Monoclinic CaZn2CdO4 from first principles

CaZn2CdO4 was modelled from MgZn3O4 (Pm; itself made from ZnO by substitution) by replacing 33.3% of the Zn by Cd in an ordered pattern, then replacing Mg by Ca.

Structure relaxed by PBEsol in the program VASP. Also run on that structure: the hybrid HSE06@PBE (GPAW). Relaxed separately: the machine-learned potential SevenNet-0.

Computing times, on virtual CPUs of a shared server
Method | k-points | One run
PBEsol (VASP) | 7×11×7 | not given
HSE06@PBE (GPAW) | 4×6×4 | 10 min on 8 CPUs
SevenNet-0 | n/a | under 1 s on 1 CPU
One run is the wall time to compute the 8-atom cell from scratch, at fixed geometry with those k-points, plus any analysis of its bands, orbitals and charges, which differs between methods.

data_CaZn2CdO4
_symmetry_space_group_name_H-M 'Pm'
_symmetry_Int_Tables_number 6
_cell_length_a 4.91
_cell_length_b 3.521
_cell_length_c 6.302
_cell_angle_alpha 90
_cell_angle_beta 90.03
_cell_angle_gamma 90
loop_
_atom_site_label
_atom_site_fract_x
_atom_site_fract_y
_atom_site_fract_z
O1 0.9332 0.5 0.6404
O2 0.4374 0 0.8587
O3 0.8887 0 0.202
O4 0.3862 0.5 0.3005
Ca1 0.9569 0 0.8485
Cd1 0.4606 0.5 0.6448
Zn1 0.4831 0 0.1734
Zn2 0.9751 0.5 0.3317

Ca has 5 O at 2.20 to 2.55 Å; Zn has 4 O at 1.96 to 2.03 Å; Cd has 5 O at 2.20 to 2.59 Å.

At 0 K, SevenNet-0 finds no imaginary vibration in a supercell of 64 atoms.

Band gap (eV): PBEsol gives 0.90, HSE06@PBE gives 2.40
Formation energy (eV/atom): PBEsol gives −1.712, SevenNet-0 gives −1.696
Volume per atom (Å³): PBEsol gives 13.62, SevenNet-0 gives 14.43
Bulk modulus (GPa): SevenNet-0 gives 81
Harmonic-mean electron mass (m_e): PBEsol gives 0.174

In PBEsol the valence edge is mainly O p; the conduction edge is mainly O s, Cd s and Zn s.